Relaxed structures: In3Ga2P5

In In3Ga2P5, every P atom was replaced by N, As or Sb. Each began in the structure of In3Ga2P5, and the atoms and the lattice relaxed within its symmetry.

In3Ga2P5 (R3m), relaxed in r2SCAN:
{"group": "R3m", "cell": {"a": 4.047, "c": 49.78}, "sites": [["Ga", "3a", 0, 0, 0.1994], ["Ga", "3a", 0, 0, 0.4009], ["In", "3a", 0, 0, 0.0017], ["In", "3a", 0, 0, 0.5986], ["In", "3a", 0, 0, 0.8002], ["P", "3a", 0, 0, 0.0531], ["P", "3a", 0, 0, 0.2467], ["P", "3a", 0, 0, 0.4482], ["P", "3a", 0, 0, 0.6497], ["P", "3a", 0, 0, 0.8515]]}

In3Ga2N5 (R3m), relaxed in r2SCAN:
{"group": "R3m", "cell": {"a": 3.391, "c": 41.845}, "sites": [["Ga", "3a", 0, 0, 0.1995], ["Ga", "3a", 0, 0, 0.4016], ["In", "3a", 0, 0, 0.0022], ["In", "3a", 0, 0, 0.598], ["In", "3a", 0, 0, 0.8002], ["N", "3a", 0, 0, 0.0542], ["N", "3a", 0, 0, 0.2454], ["N", "3a", 0, 0, 0.4475], ["N", "3a", 0, 0, 0.6493], ["N", "3a", 0, 0, 0.8521]]}

In3Ga2N5 (R3m), relaxed in PBEsol:
{"group": "R3m", "cell": {"a": 3.386, "c": 41.775}, "sites": [["Ga", "3a", 0, 0, 0.5985], ["Ga", "3a", 0, 0, 0.8006], ["In", "3a", 0, 0, 0.1998], ["In", "3a", 0, 0, 0.4019], ["In", "3a", 0, 0, 0.9978], ["N", "3a", 0, 0, 0.1479], ["N", "3a", 0, 0, 0.3507], ["N", "3a", 0, 0, 0.5525], ["N", "3a", 0, 0, 0.7545], ["N", "3a", 0, 0, 0.9458]]}

In3Ga2As5 (R3m), relaxed in r2SCAN:
{"group": "R3m", "cell": {"a": 4.196, "c": 51.545}, "sites": [["As", "3a", 0, 0, 0.0529], ["As", "3a", 0, 0, 0.2469], ["As", "3a", 0, 0, 0.4484], ["As", "3a", 0, 0, 0.6497], ["As", "3a", 0, 0, 0.8515], ["Ga", "3a", 0, 0, 0.1994], ["Ga", "3a", 0, 0, 0.4008], ["In", "3a", 0, 0, 0.0016], ["In", "3a", 0, 0, 0.5987], ["In", "3a", 0, 0, 0.8002]]}

In3Ga2Sb5 (R3m), relaxed in r2SCAN:
{"group": "R3m", "cell": {"a": 4.518, "c": 55.473}, "sites": [["Ga", "3a", 0, 0, 0.5994], ["Ga", "3a", 0, 0, 0.8007], ["In", "3a", 0, 0, 0.1998], ["In", "3a", 0, 0, 0.4011], ["In", "3a", 0, 0, 0.9985], ["Sb", "3a", 0, 0, 0.1487], ["Sb", "3a", 0, 0, 0.3502], ["Sb", "3a", 0, 0, 0.5514], ["Sb", "3a", 0, 0, 0.7527], ["Sb", "3a", 0, 0, 0.9474]]}

In3Ga2As5 (R3m), held on the lattice of In3Ga2P5, relaxed in r2SCAN:
{"group": "R3m", "cell": {"a": 4.047, "c": 49.781}, "sites": [["As", "3a", 0, 0, 0.0532], ["As", "3a", 0, 0, 0.2466], ["As", "3a", 0, 0, 0.4482], ["As", "3a", 0, 0, 0.6497], ["As", "3a", 0, 0, 0.8516], ["Ga", "3a", 0, 0, 0.199], ["Ga", "3a", 0, 0, 0.4006], ["In", "3a", 0, 0, 0.002], ["In", "3a", 0, 0, 0.5988], ["In", "3a", 0, 0, 0.8004]]}

In3Ga2As5 (R3m), held on the lattice of In3Ga2P5, relaxed in PBEsol:
{"group": "R3m", "cell": {"a": 4.032, "c": 49.564}, "sites": [["As", "3a", 0, 0, 0.1483], ["As", "3a", 0, 0, 0.3503], ["As", "3a", 0, 0, 0.5518], ["As", "3a", 0, 0, 0.7534], ["As", "3a", 0, 0, 0.9467], ["Ga", "3a", 0, 0, 0.5995], ["Ga", "3a", 0, 0, 0.8011], ["In", "3a", 0, 0, 0.1996], ["In", "3a", 0, 0, 0.4012], ["In", "3a", 0, 0, 0.998]]}
